Relaxed structures: CaHfAg2Sn4

One point defect at a time was put into CaHfAg2Sn4: Ag vacancy (next to 4 Ca and 8 Sn); Ca-on-Sn antisite. The perfect cell has 32 atoms. Its lattice was held, and the atoms relaxed.

A neutral Ag vacancy (next to 4 Ca and 8 Sn) in CaHfAg2Sn4 (P4/mmm), 32-atom cell, relaxed in PBEsol (VASP):
{"group": "I4/mmm", "cell": {"a": 9.05, "c": 17.115}, "sites": [["Ag", "2a", 0, 0, 0], ["Ag", "4c", 0, 0.5, 0], ["Ag", "4d", 0, 0.5, 0.25], ["Ag", "4e", 0, 0, 0.2479], ["Ca", "8h", 0.2433, 0.2433, 0.5], ["Hf", "8f", 0.25, 0.25, 0.25], ["Sn", "16n", 0, 0.2496, 0.1296], ["Sn", "16n", 0, 0.2508, 0.3667]]}

A neutral Ca-on-Sn antisite in CaHfAg2Sn4 (P4/mmm), 32-atom cell, relaxed in PBEsol (VASP):
32
Lattice="0 9.0503 0 -9.0503 0 0 4.5252 4.5252 8.5574" pbc="T T T"
Ag -6.838 2.263 0.02
Ag -2.212 2.263 0.02
Hf -4.525 4.694 -0.001
Ag -6.798 6.788 0.002
Ag -2.253 6.788 0.002
Hf -4.525 8.881 -0.001
Sn -4.525 2.263 1.926
Sn -6.826 4.476 1.988
Sn -2.224 4.476 1.988
Sn 0 6.788 2.026
Sn -6.826 9.099 1.988
Sn -2.224 9.099 1.988
Sn -4.525 6.788 2.119
Ca 0 2.263 2.196
Ca -4.525 4.521 4.254
Ag -6.71 6.788 4.3
Ag -2.34 6.788 4.3
Ca -4.525 9.054 4.254
Ag -2.269 11.313 4.294
Ag 2.269 11.313 4.294
Ca 0 4.74 4.359
Ca 0 8.836 4.359
Sn -4.525 11.313 6.423
Sn 0 11.313 6.36
Sn -2.255 4.541 6.509
Sn 2.255 4.541 6.509
Sn -2.255 9.034 6.509
Sn 2.255 9.034 6.509
Sn -4.525 6.788 6.63
Sn 0 6.788 6.734
Hf -4.525 9.192 8.473
Hf -4.525 13.434 8.473
